Relaxed structures: RhPdGa

In RhPdGa, one Pd atom in 9 was replaced by Co, Cd or Au. All runs used one cell of 27 atoms, in which the atoms and the lattice relaxed.

RhPdGa (I4mm), relaxed in PBEsol:
{"group": "I4mm", "cell": {"a": 2.898, "c": 9.932}, "sites": [["Ga", "2a", 0, 0, 0.354], ["Pd", "2a", 0, 0, 0.6943], ["Rh", "2a", 0, 0, 0.0013]]}

RhPdGa (I4mm), relaxed in r2SCAN+rVV10:
{"group": "I4mm", "cell": {"a": 2.902, "c": 9.94}, "sites": [["Ga", "2a", 0, 0, 0.3542], ["Pd", "2a", 0, 0, 0.6948], ["Rh", "2a", 0, 0, 0.0005]]}

RhPdGa (I4mm), relaxed in HSE06:
{"group": "I4mm", "cell": {"a": 2.92, "c": 9.926}, "sites": [["Ga", "2a", 0, 0, 0.3552], ["Pd", "2a", 0, 0, 0.6954], ["Rh", "2a", 0, 0, 0.999]]}

Co substituting for Pd in RhPdGa (I4mm), 1 in 9, spin-polarized, relaxed in r2SCAN:
{"group": "I4mm", "cell": {"a": 8.768, "c": 9.857}, "sites": [["Co", "2a", 0, 0, 0.9884], ["Ga", "2a", 0, 0, 0.309], ["Ga", "8c", 0.1665, 0.1665, 0.8155], ["Ga", "8d", 0, 0.3329, 0.3103], ["Pd", "8c", 0.165, 0.165, 0.4703], ["Pd", "8d", 0, 0.3328, 0.9709], ["Rh", "2a", 0, 0, 0.6729], ["Rh", "8c", 0.1662, 0.1662, 0.1623], ["Rh", "8d", 0, 0.332, 0.6668]]}

Co substituting for Pd in RhPdGa (I4mm), 1 in 9, spin-polarized, relaxed in PBEsol:
{"group": "I4mm", "cell": {"a": 8.692, "c": 9.854}, "sites": [["Co", "2a", 0, 0, 0.9873], ["Ga", "2a", 0, 0, 0.3108], ["Ga", "8c", 0.1661, 0.1661, 0.8158], ["Ga", "8d", 0, 0.3329, 0.3115], ["Pd", "8c", 0.1652, 0.1652, 0.4712], ["Pd", "8d", 0, 0.3315, 0.9716], ["Rh", "2a", 0, 0, 0.6711], ["Rh", "8c", 0.1652, 0.1652, 0.1606], ["Rh", "8d", 0, 0.3324, 0.6656]]}

Co substituting for Pd in RhPdGa (I4mm), 1 in 9, spin-polarized, relaxed in r2SCAN+rVV10:
{"group": "I4mm", "cell": {"a": 8.732, "c": 9.819}, "sites": [["Co", "2a", 0, 0, 0.9879], ["Ga", "2a", 0, 0, 0.3092], ["Ga", "8c", 0.1664, 0.1664, 0.8159], ["Ga", "8d", 0, 0.3329, 0.3106], ["Pd", "8c", 0.165, 0.165, 0.4705], ["Pd", "8d", 0, 0.3329, 0.9712], ["Rh", "2a", 0, 0, 0.6722], ["Rh", "8c", 0.1663, 0.1663, 0.1619], ["Rh", "8d", 0, 0.332, 0.6663]]}

Co substituting for Pd in RhPdGa (I4mm), 1 in 9, spin-polarized, relaxed in HSE06:
{"group": "I4mm", "cell": {"a": 8.79, "c": 9.821}, "sites": [["Co", "2a", 0, 0, 0.9887], ["Ga", "2a", 0, 0, 0.3093], ["Ga", "8c", 0.1672, 0.1672, 0.8136], ["Ga", "8d", 0, 0.333, 0.3097], ["Pd", "8c", 0.1653, 0.1653, 0.4702], ["Pd", "8d", 0, 0.3327, 0.9704], ["Rh", "2a", 0, 0, 0.6739], ["Rh", "8c", 0.1663, 0.1663, 0.1643], ["Rh", "8d", 0, 0.3323, 0.6675]]}

Cd substituting for Pd in RhPdGa (I4mm), 1 in 9, relaxed in r2SCAN:
{"group": "I4mm", "cell": {"a": 8.821, "c": 9.95}, "sites": [["Cd", "2a", 0, 0, 0.9897], ["Ga", "2a", 0, 0, 0.3182], ["Ga", "8c", 0.171, 0.171, 0.8044], ["Ga", "8d", 0, 0.3336, 0.3135], ["Pd", "8c", 0.1675, 0.1675, 0.4727], ["Pd", "8d", 0, 0.3291, 0.9682], ["Rh", "2a", 0, 0, 0.6744], ["Rh", "8c", 0.1657, 0.1657, 0.1691], ["Rh", "8d", 0, 0.3365, 0.6652]]}

Cd substituting for Pd in RhPdGa (I4mm), 1 in 9, relaxed in PBEsol:
{"group": "I4mm", "cell": {"a": 8.772, "c": 9.899}, "sites": [["Cd", "2a", 0, 0, 0.9893], ["Ga", "2a", 0, 0, 0.3172], ["Ga", "8c", 0.1706, 0.1706, 0.806], ["Ga", "8d", 0, 0.3335, 0.3137], ["Pd", "8c", 0.1671, 0.1671, 0.4731], ["Pd", "8d", 0, 0.3301, 0.9692], ["Rh", "2a", 0, 0, 0.6725], ["Rh", "8c", 0.1664, 0.1664, 0.1677], ["Rh", "8d", 0, 0.3361, 0.6641]]}

Cd substituting for Pd in RhPdGa (I4mm), 1 in 9, relaxed in r2SCAN+rVV10:
{"group": "I4mm", "cell": {"a": 8.783, "c": 9.912}, "sites": [["Cd", "2a", 0, 0, 0.9892], ["Ga", "2a", 0, 0, 0.3177], ["Ga", "8c", 0.1709, 0.1709, 0.8052], ["Ga", "8d", 0, 0.3336, 0.3137], ["Pd", "8c", 0.1672, 0.1672, 0.4728], ["Pd", "8d", 0, 0.3294, 0.9685], ["Rh", "2a", 0, 0, 0.6738], ["Rh", "8c", 0.166, 0.166, 0.1685], ["Rh", "8d", 0, 0.3364, 0.6647]]}

Cd substituting for Pd in RhPdGa (I4mm), 1 in 9, relaxed in HSE06:
{"group": "I4mm", "cell": {"a": 8.839, "c": 9.911}, "sites": [["Cd", "2a", 0, 0, 0.9897], ["Ga", "2a", 0, 0, 0.3203], ["Ga", "8c", 0.1713, 0.1713, 0.8019], ["Ga", "8d", 0, 0.3338, 0.3135], ["Pd", "8c", 0.1681, 0.1681, 0.4728], ["Pd", "8d", 0, 0.3277, 0.9676], ["Rh", "2a", 0, 0, 0.6752], ["Rh", "8c", 0.1645, 0.1645, 0.1707], ["Rh", "8d", 0, 0.3375, 0.6659]]}

Au substituting for Pd in RhPdGa (I4mm), 1 in 9, relaxed in r2SCAN:
{"group": "I4mm", "cell": {"a": 8.775, "c": 9.988}, "sites": [["Au", "2a", 0, 0, 0.9786], ["Ga", "2a", 0, 0, 0.3176], ["Ga", "8c", 0.1683, 0.1683, 0.8075], ["Ga", "8d", 0, 0.3337, 0.3131], ["Pd", "8c", 0.1679, 0.1679, 0.472], ["Pd", "8d", 0, 0.3321, 0.9701], ["Rh", "2a", 0, 0, 0.6671], ["Rh", "8c", 0.1656, 0.1656, 0.1688], ["Rh", "8d", 0, 0.3349, 0.6662]]}

Au substituting for Pd in RhPdGa (I4mm), 1 in 9, relaxed in PBEsol:
{"group": "I4mm", "cell": {"a": 8.727, "c": 9.94}, "sites": [["Au", "2a", 0, 0, 0.9789], ["Ga", "2a", 0, 0, 0.3171], ["Ga", "8c", 0.1682, 0.1682, 0.8086], ["Ga", "8d", 0, 0.3337, 0.3135], ["Pd", "8c", 0.1677, 0.1677, 0.4726], ["Pd", "8d", 0, 0.3323, 0.971], ["Rh", "2a", 0, 0, 0.6658], ["Rh", "8c", 0.166, 0.166, 0.1675], ["Rh", "8d", 0, 0.3347, 0.665]]}

Au substituting for Pd in RhPdGa (I4mm), 1 in 9, relaxed in r2SCAN+rVV10:
{"group": "I4mm", "cell": {"a": 8.738, "c": 9.951}, "sites": [["Au", "2a", 0, 0, 0.9784], ["Ga", "2a", 0, 0, 0.3175], ["Ga", "8c", 0.1683, 0.1683, 0.808], ["Ga", "8d", 0, 0.3337, 0.3133], ["Pd", "8c", 0.1678, 0.1678, 0.4722], ["Pd", "8d", 0, 0.3322, 0.9704], ["Rh", "2a", 0, 0, 0.6666], ["Rh", "8c", 0.1657, 0.1657, 0.1683], ["Rh", "8d", 0, 0.3348, 0.6657]]}

Au substituting for Pd in RhPdGa (I4mm), 1 in 9, relaxed in HSE06:
{"group": "I4mm", "cell": {"a": 8.794, "c": 9.937}, "sites": [["Au", "2a", 0, 0, 0.9785], ["Ga", "2a", 0, 0, 0.3185], ["Ga", "8c", 0.1687, 0.1687, 0.8057], ["Ga", "8d", 0, 0.3337, 0.313], ["Pd", "8c", 0.1681, 0.1681, 0.472], ["Pd", "8d", 0, 0.331, 0.9694], ["Rh", "2a", 0, 0, 0.6685], ["Rh", "8c", 0.1648, 0.1648, 0.17], ["Rh", "8d", 0, 0.3358, 0.667]]}
